Orthorhombic WTe3O12 from first principles

WTe3O12 was built from WMo3O12 (Pm; itself made from MoO3 by substitution) by replacing Mo by Te.

How was it computed?
We optimised the atoms and lattice with plane-wave rVV10 in the DFT code, keeping the symmetry. For comparison we relaxed it with r2SCAN+rVV10.

Computing times, on virtual CPUs of a shared Intel Xeon (Granite Rapids) server
Method | k-points | One run
rVV10 | 9×9×3 | 2.3 min on 2 CPUs
r2SCAN+rVV10 | 9×9×3 | 4 min on 2 CPUs
HSEsol | 5×5×2 | 2.2 min on 6 CPUs
One run is the wall time to compute the 16-atom cell from scratch, at fixed geometry with those k-points, plus any analysis of its bands, orbitals and charges, which differs between methods.

The density of states is a broadened average over interpolated bands, and can be 20% or more from the value at the Fermi level itself. The orbitals' densities at the program's own Fermi level add up to more than the rVV10 density of states. Two such values in three are over 10% too low, and some by half. The geometry comes from the rVV10 functional, which tends to make lattice constants too large, by up to about 3%.

Where are the atoms?
The crystal is orthorhombic, Pmm2 (No. 25), with a = 3.803 Å, b = 3.863 Å, c = 13.464 Å. Its sites are O 1d (1/2, 1/2, 0.7590), 1c (1/2, 0, 0.2682), 1a (0, 0, 0.7429), 1b (0, 1/2, 0.2431), 1d (1/2, 1/2, 0.4335), 1c (1/2, 0, 0.5739), 1a (0, 0, 0.0550), 1b (0, 1/2, 0.9311), 1b (0, 1/2, 0.5814), 1c (1/2, 0, 0.9162), 1a (0, 0, 0.4144), 1d (1/2, 1/2, 0.0747); Te 1d (1/2, 1/2, 0.6225), 1a (0, 0, 0.8792), 1b (0, 1/2, 0.1096); W 1c (1/2, 0, 0.3952).

What does the calculation predict?
Formation energy (eV/atom): rVV10 gives −0.997, r2SCAN+rVV10 gives −1.037
Volume per atom (Å³): rVV10 gives 12.36, r2SCAN+rVV10 gives 11.40
Density of states within 0.4 eV of E_F (states/eV per atom): rVV10 gives 0.26, r2SCAN+rVV10 gives 0.11

It has no band gap in rVV10, and the states at the Fermi level are mainly O p.